Relaxed structures: BeSe

In BeSe, a fraction x of the Se atoms was replaced by Te. Every composition used one cell of 12 atoms with 6 of these sites, and the atoms and the lattice relaxed.

BeSe (F-43m), relaxed in LDA (VASP):
{"group": "F-43m", "cell": {"a": 5.093}, "sites": [["Be", "4c", 0.25, 0.25, 0.25], ["Se", "4b", 0, 0, 0.5]]}

Be2TeSe (Cm), relaxed in LDA (VASP):
{"group": "Cm", "cell": {"a": 6.535, "b": 11.314, "c": 6.528, "beta": 109.43}, "sites": [["Be", "2a", 0.3143, 0, 0.9915], ["Be", "2a", 0.354, 0.5, 0.5101], ["Be", "4b", 0.3204, 0.1557, 0.4862], ["Be", "4b", 0.3461, 0.3222, 0.0134], ["Se", "2a", 0.2088, 0, 0.625], ["Se", "4b", 0.2078, 0.163, 0.1247], ["Te", "2a", 0.2086, 0.5, 0.125], ["Te", "4b", 0.2079, 0.3299, 0.6248]]}

BeTe (F-43m), relaxed in LDA (VASP):
{"group": "F-43m", "cell": {"a": 5.571}, "sites": [["Be", "4d", 0.25, 0.25, 0.75], ["Te", "4a", 0, 0, 0]]}
